Relaxed structures: CaCuTeF

In CaCuTeF, every Ca atom was replaced by Mg, Zn or Cd. Each began in the structure of CaCuTeF, and the atoms and the lattice relaxed within its symmetry.

CaCuTeF (P4/nmm), relaxed in r2SCAN (our DFT code):
{"group": "P4/nmm", "origin": 2, "cell": {"a": 4.064, "c": 9.116}, "sites": [["Ca", "2c", 0.25, 0.25, 0.636], ["Cu", "2a", 0.25, 0.75, 0], ["F", "2b", 0.25, 0.75, 0.5], ["Te", "2c", 0.25, 0.25, 0.1858]]}

CaCuTeF (P4/nmm), relaxed in PBEsol (our DFT code):
{"group": "P4/nmm", "origin": 2, "cell": {"a": 4.028, "c": 8.992}, "sites": [["Ca", "2c", 0.25, 0.25, 0.6379], ["Cu", "2a", 0.25, 0.75, 0], ["F", "2b", 0.25, 0.75, 0.5], ["Te", "2c", 0.25, 0.25, 0.1864]]}

CaCuTeF (P4/nmm), relaxed in PBEsol+D3(BJ) (GPAW):
{"group": "P4/nmm", "origin": 2, "cell": {"a": 3.983, "c": 8.79}, "sites": [["Ca", "2c", 0.25, 0.25, 0.6402], ["Cu", "2a", 0.25, 0.75, 0], ["F", "2b", 0.25, 0.75, 0.5], ["Te", "2c", 0.25, 0.25, 0.1895]]}

CaCuTeF (P4/nmm), relaxed in SCAN+rVV10 (VASP):
{"group": "P4/nmm", "origin": 2, "cell": {"a": 4.039, "c": 9.054}, "sites": [["Ca", "2c", 0.25, 0.25, 0.6386], ["Cu", "2a", 0.25, 0.75, 0], ["F", "2b", 0.25, 0.75, 0.5], ["Te", "2c", 0.25, 0.25, 0.1843]]}

CaCuTeF (P4/nmm), relaxed in HISS+SOC (our DFT code):
{"group": "P4/nmm", "origin": 2, "cell": {"a": 4.084, "c": 9.165}, "sites": [["Ca", "2c", 0.25, 0.25, 0.6344], ["Cu", "2a", 0.25, 0.75, 0], ["F", "2b", 0.25, 0.75, 0.5], ["Te", "2c", 0.25, 0.25, 0.186]]}

CaCuTeF (P4/nmm), relaxed in LDA (SIESTA):
{"group": "P4/nmm", "origin": 2, "cell": {"a": 3.98, "c": 8.762}, "sites": [["Ca", "2c", 0.25, 0.25, 0.638], ["Cu", "2a", 0.25, 0.75, 0], ["F", "2b", 0.25, 0.75, 0.5], ["Te", "2c", 0.25, 0.25, 0.192]]}

MgCuTeF (P4/nmm), relaxed in PBEsol (our DFT code):
{"group": "P4/nmm", "origin": 2, "cell": {"a": 3.807, "c": 9.05}, "sites": [["Cu", "2a", 0.25, 0.75, 0], ["F", "2b", 0.25, 0.75, 0.5], ["Mg", "2c", 0.25, 0.25, 0.6219], ["Te", "2c", 0.25, 0.25, 0.1998]]}

MgCuTeF (P4/nmm), relaxed in SCAN+rVV10 (VASP):
{"group": "P4/nmm", "origin": 2, "cell": {"a": 3.788, "c": 9.082}, "sites": [["Cu", "2a", 0.25, 0.75, 0], ["F", "2b", 0.25, 0.75, 0.5], ["Mg", "2c", 0.25, 0.25, 0.62], ["Te", "2c", 0.25, 0.25, 0.2]]}

MgCuTeF (P4/nmm), relaxed in HSE06 (our DFT code):
{"group": "P4/nmm", "origin": 2, "cell": {"a": 3.84, "c": 9.13}, "sites": [["Cu", "2a", 0.25, 0.75, 0], ["F", "2b", 0.25, 0.75, 0.5], ["Mg", "2c", 0.25, 0.25, 0.6197], ["Te", "2c", 0.25, 0.25, 0.2017]]}

MgCuTeF (P4/nmm), relaxed in HISS+SOC (our DFT code):
{"group": "P4/nmm", "origin": 2, "cell": {"a": 3.839, "c": 9.107}, "sites": [["Cu", "2a", 0.25, 0.75, 0], ["F", "2b", 0.25, 0.75, 0.5], ["Mg", "2c", 0.25, 0.25, 0.6187], ["Te", "2c", 0.25, 0.25, 0.2014]]}

MgCuTeF (P4/nmm), relaxed in LDA (SIESTA):
{"group": "P4/nmm", "origin": 2, "cell": {"a": 3.762, "c": 8.992}, "sites": [["Cu", "2a", 0.25, 0.75, 0], ["F", "2b", 0.25, 0.75, 0.5], ["Mg", "2c", 0.25, 0.25, 0.6209], ["Te", "2c", 0.25, 0.25, 0.2036]]}

ZnCuTeF (P4/nmm), unstable to distortion according to a learned potential, relaxed in PBEsol (our DFT code):
{"group": "P4/nmm", "origin": 2, "cell": {"a": 3.729, "c": 9.183}, "sites": [["Cu", "2a", 0.25, 0.75, 0], ["F", "2b", 0.25, 0.75, 0.5], ["Te", "2c", 0.25, 0.25, 0.2008], ["Zn", "2c", 0.25, 0.25, 0.6309]]}

ZnCuTeF (P4/nmm), unstable to distortion according to a learned potential, relaxed in SCAN+rVV10 (VASP):
{"group": "P4/nmm", "origin": 2, "cell": {"a": 3.725, "c": 9.179}, "sites": [["Cu", "2a", 0.25, 0.75, 0], ["F", "2b", 0.25, 0.75, 0.5], ["Te", "2c", 0.25, 0.25, 0.1997], ["Zn", "2c", 0.25, 0.25, 0.6295]]}

ZnCuTeF (P4/nmm), unstable to distortion according to a learned potential, relaxed in HSE06 (our DFT code):
{"group": "P4/nmm", "origin": 2, "cell": {"a": 3.796, "c": 9.161}, "sites": [["Cu", "2a", 0.25, 0.75, 0], ["F", "2b", 0.25, 0.75, 0.5], ["Te", "2c", 0.25, 0.25, 0.2044], ["Zn", "2c", 0.25, 0.25, 0.6308]]}

ZnCuTeF (P4/nmm), unstable to distortion according to a learned potential, relaxed in HISS+SOC (our DFT code):
{"group": "P4/nmm", "origin": 2, "cell": {"a": 3.787, "c": 9.135}, "sites": [["Cu", "2a", 0.25, 0.75, 0], ["F", "2b", 0.25, 0.75, 0.5], ["Te", "2c", 0.25, 0.25, 0.205], ["Zn", "2c", 0.25, 0.25, 0.6297]]}

ZnCuTeF (P4/nmm), unstable to distortion according to a learned potential, relaxed in LDA (SIESTA):
{"group": "P4/nmm", "origin": 2, "cell": {"a": 3.673, "c": 9.002}, "sites": [["Cu", "2a", 0.25, 0.75, 0], ["F", "2b", 0.25, 0.75, 0.5], ["Te", "2c", 0.25, 0.25, 0.2085], ["Zn", "2c", 0.25, 0.25, 0.6312]]}

CdCuTeF (P4/nmm), unstable to distortion according to a learned potential, relaxed in PBEsol (our DFT code):
{"group": "P4/nmm", "origin": 2, "cell": {"a": 3.917, "c": 9.223}, "sites": [["Cd", "2c", 0.25, 0.25, 0.644], ["Cu", "2a", 0.25, 0.75, 0], ["F", "2b", 0.25, 0.75, 0.5], ["Te", "2c", 0.25, 0.25, 0.1897]]}

CdCuTeF (P4/nmm), unstable to distortion according to a learned potential, relaxed in PBEsol+D3(BJ) (GPAW):
{"group": "P4/nmm", "origin": 2, "cell": {"a": 3.868, "c": 9.006}, "sites": [["Cd", "2c", 0.25, 0.25, 0.6478], ["Cu", "2a", 0.25, 0.75, 0], ["F", "2b", 0.25, 0.75, 0.5], ["Te", "2c", 0.25, 0.25, 0.1946]]}

CdCuTeF (P4/nmm), unstable to distortion according to a learned potential, relaxed in LAK (VASP):
{"group": "P4/nmm", "origin": 2, "cell": {"a": 4.042, "c": 9.409}, "sites": [["Cd", "2c", 0.25, 0.25, 0.6385], ["Cu", "2a", 0.25, 0.75, 0], ["F", "2b", 0.25, 0.75, 0.5], ["Te", "2c", 0.25, 0.25, 0.1899]]}

CdCuTeF (P4/nmm), unstable to distortion according to a learned potential, relaxed in SCAN+rVV10 (VASP):
{"group": "P4/nmm", "origin": 2, "cell": {"a": 3.931, "c": 9.184}, "sites": [["Cd", "2c", 0.25, 0.25, 0.644], ["Cu", "2a", 0.25, 0.75, 0], ["F", "2b", 0.25, 0.75, 0.5], ["Te", "2c", 0.25, 0.25, 0.1889]]}

CdCuTeF (P4/nmm), unstable to distortion according to a learned potential, relaxed in HSE06 (our DFT code):
{"group": "P4/nmm", "origin": 2, "cell": {"a": 3.986, "c": 9.241}, "sites": [["Cd", "2c", 0.25, 0.25, 0.6424], ["Cu", "2a", 0.25, 0.75, 0], ["F", "2b", 0.25, 0.75, 0.5], ["Te", "2c", 0.25, 0.25, 0.1934]]}

CdCuTeF (P4/nmm), unstable to distortion according to a learned potential, relaxed in HISS+SOC (our DFT code):
{"group": "P4/nmm", "origin": 2, "cell": {"a": 3.973, "c": 9.221}, "sites": [["Cd", "2c", 0.25, 0.25, 0.6412], ["Cu", "2a", 0.25, 0.75, 0], ["F", "2b", 0.25, 0.75, 0.5], ["Te", "2c", 0.25, 0.25, 0.1939]]}

CdCuTeF (P4/nmm), unstable to distortion according to a learned potential, relaxed in LDA (SIESTA):
{"group": "P4/nmm", "origin": 2, "cell": {"a": 3.869, "c": 8.994}, "sites": [["Cd", "2c", 0.25, 0.25, 0.6441], ["Cu", "2a", 0.25, 0.75, 0], ["F", "2b", 0.25, 0.75, 0.5], ["Te", "2c", 0.25, 0.25, 0.1967]]}
